Relaxed structures: Mn2SnS6

One point defect at a time was put into Mn2SnS6: S vacancy (next to 3 Mn); S vacancy (next to 1 Mn and 2 Sn); Mn interstitial. The perfect cell has 27 atoms. Its lattice was held, and the atoms relaxed.

Mn2SnS6 (C2/m), spin-polarized, relaxed in rVV10:
{"group": "C2/m", "cell": {"a": 12.878, "b": 3.528, "c": 8.159, "beta": 103.31}, "sites": [["Mn", "4i", 0.174, 0.5, 0.3372], ["S", "4i", 0.0158, 0.5, 0.7778], ["S", "4i", 0.1474, 0, 0.5196], ["S", "4i", 0.2024, 0, 0.1541], ["Sn", "2a", 0, 0, 0]]}

A neutral S vacancy (next to 3 Mn) in Mn2SnS6 (C2/m), 27-atom cell, spin-polarized, relaxed in r2SCAN+rVV10:
26
Lattice="-2.2488 0 7.8553 -6.5481 -5.2232 -0.0632 6.5481 -5.2232 0.0632" pbc="T T T"
Sn -0.01 -6.964 0.025
S -4.259 -5.35 1.094
S 2.289 -3.356 1.157
S 2.193 -6.964 1.319
S -0.686 -8.713 1.723
S -0.686 -5.216 1.723
S -0.699 -1.741 1.699
Mn -5.027 -3.623 2.51
Mn -5.061 -6.964 2.602
Mn 1.521 -5.082 2.573
S -3.048 -6.964 3.762
S 3.438 -5.259 3.828
S -3.11 -3.446 3.765
S -5.764 -5.227 4.033
S 0.784 -3.478 4.096
Mn -3.746 -5.222 5.192
Mn 2.802 -3.483 5.256
Mn -3.652 -1.741 5.271
S -1.567 -8.703 6.173
S -1.567 -5.225 6.173
S -1.455 -1.741 6.21
S -4.49 -6.964 6.62
S -4.516 -3.477 6.621
S 2.032 -5.229 6.684
Sn -2.256 -3.472 7.852
Sn -2.256 -0.01 7.852

A neutral S vacancy (next to 3 Mn) in Mn2SnS6 (C2/m), 27-atom cell, spin-polarized, relaxed in rVV10:
26
Lattice="-2.0853 0 7.8884 -6.4366 -5.2923 -0.1679 6.4366 -5.2923 0.1679" pbc="T T T"
Sn -0.029 -7.056 0.05
S -4.125 -5.35 1.087
S 2.312 -3.471 1.255
S 2.223 -7.056 1.392
S -0.634 -8.83 1.837
S -0.634 -5.283 1.837
S -0.64 -1.764 1.76
Mn -4.879 -3.67 2.474
Mn -4.908 -7.056 2.569
Mn 1.558 -5.151 2.641
S -2.895 -7.056 3.736
S -2.957 -3.499 3.723
S 3.48 -5.321 3.891
S -5.63 -5.291 3.987
S 0.806 -3.529 4.155
Mn -3.616 -5.292 5.156
Mn -3.483 -1.764 5.212
Mn 2.82 -3.528 5.324
S -1.452 -8.807 6.143
S -1.452 -5.306 6.143
S -1.366 -1.764 6.112
S -4.381 -7.056 6.608
S -4.384 -3.491 6.55
S 2.052 -5.33 6.718
Sn -2.115 -3.533 7.881
Sn 4.322 -5.288 8.049

A neutral S vacancy (next to 1 Mn and 2 Sn) in Mn2SnS6 (C2/m), 27-atom cell, spin-polarized, relaxed in r2SCAN+rVV10:
26
Lattice="-2.2488 0 7.8553 -6.5481 -5.2232 -0.0632 6.5481 -5.2232 0.0632" pbc="T T T"
Sn -0.019 -3.482 0.067
Sn -0.019 0 0.067
S 2.247 -6.964 1.239
S -4.305 -5.275 1.195
S 2.244 -3.431 1.258
S -0.7 -8.701 1.659
S -0.7 -5.228 1.659
S -0.659 -1.741 1.794
Mn -5.076 -3.484 2.607
Mn -5.059 -6.964 2.663
Mn 1.472 -5.222 2.67
S -3.02 -6.964 3.767
S 3.504 -5.251 3.815
S -3.044 -3.454 3.752
S 0.614 -6.964 3.99
S -5.743 -5.214 4.077
S 0.805 -3.492 4.14
Mn 2.665 -6.964 5.182
Mn -3.705 -5.213 5.178
Mn 2.843 -3.492 5.242
S -1.536 -8.768 6.131
S -1.536 -5.16 6.131
S -4.449 -6.964 6.602
S -4.431 -3.462 6.623
S 2.117 -5.244 6.687
Sn -2.203 -6.964 7.814

A neutral S vacancy (next to 1 Mn and 2 Sn) in Mn2SnS6 (C2/m), 27-atom cell, spin-polarized, relaxed in rVV10:
26
Lattice="-2.0853 0 7.8884 -6.4366 -5.2923 -0.1679 6.4366 -5.2923 0.1679" pbc="T T T"
Sn -6.421 -5.285 -0.096
Sn 0.015 -3.536 0.072
S -4.126 -5.314 1.179
S 2.257 -7.056 1.28
S 2.31 -3.506 1.346
S -0.669 -8.82 1.744
S -0.669 -5.292 1.744
S -0.609 -1.764 1.852
Mn -4.94 -3.556 2.534
Mn -4.922 -7.056 2.622
Mn 1.497 -5.264 2.702
S -2.88 -7.056 3.741
S -2.909 -3.456 3.744
S 3.528 -5.365 3.912
S -5.616 -5.285 4.031
S 0.7 -7.056 4.097
S 0.82 -3.535 4.199
Mn 2.597 -7.056 5.21
Mn -3.566 -5.27 5.154
Mn 2.871 -3.551 5.322
S -1.416 -8.874 6.082
S -1.416 -5.238 6.082
S -4.333 -7.056 6.576
S -4.304 -3.482 6.554
S 2.132 -5.339 6.722
Sn -2.056 -7.056 7.834

A neutral Mn interstitial in Mn2SnS6 (C2/m), 27-atom cell, spin-polarized, relaxed in r2SCAN+rVV10:
28
Lattice="-2.2488 0 7.8553 -6.5481 -5.2232 -0.0632 6.5481 -5.2232 0.0632" pbc="T T T"
Sn -6.482 -5.25 -0.033
Sn 0.066 -3.455 0.03
Sn -0.304 -6.964 0.16
S -4.259 -5.266 1.148
S 2.148 -6.964 1.157
S 2.289 -3.439 1.211
S -0.686 -1.741 1.701
S -0.728 -8.795 1.772
S -0.728 -5.134 1.772
Mn -5.055 -6.964 2.606
Mn -5.061 -3.56 2.612
Mn 1.487 -5.145 2.676
S -3.013 -6.964 3.692
S -3.007 -3.518 3.689
S 3.542 -5.188 3.753
S 0.812 -6.964 4.126
S -5.785 -5.267 4.067
S 0.763 -3.439 4.13
Mn -3.742 -5.26 5.125
Mn -3.62 -1.741 5.082
Mn 2.806 -3.445 5.188
S -1.524 -1.741 6.132
S -1.592 -8.64 6.231
S -1.592 -5.288 6.231
S -4.596 -6.964 6.58
Mn 0.315 -6.964 6.588
S -4.446 -3.481 6.61
S 2.102 -5.224 6.673

A neutral Mn interstitial in Mn2SnS6 (C2/m), 27-atom cell, spin-polarized, relaxed in rVV10:
28
Lattice="-2.0853 0 7.8884 -6.4366 -5.2923 -0.1679 6.4366 -5.2923 0.1679" pbc="T T T"
Sn -6.356 -5.317 -0.138
Sn 0.08 -3.503 0.03
Sn -0.382 -7.056 0.184
S -4.121 -5.31 1.138
S 2.158 -7.056 1.221
S 2.316 -3.51 1.306
S -0.64 -1.764 1.779
S -0.692 -8.915 1.855
S -0.692 -5.198 1.855
Mn -4.925 -7.056 2.574
Mn -4.913 -3.584 2.555
Mn 1.524 -5.237 2.723
S -2.882 -7.056 3.698
S -2.871 -3.551 3.672
S 3.566 -5.27 3.84
S -5.628 -5.296 4.006
S 0.858 -7.056 4.154
S 0.808 -3.525 4.174
Mn -3.604 -5.318 5.09
Mn -3.464 -1.764 5.057
Mn 2.833 -3.503 5.257
S -1.386 -1.764 6.087
S -1.468 -8.746 6.202
S -1.468 -5.367 6.202
S -4.477 -7.056 6.517
Mn 0.385 -7.056 6.624
S -4.3 -3.518 6.563
S 2.136 -5.303 6.731
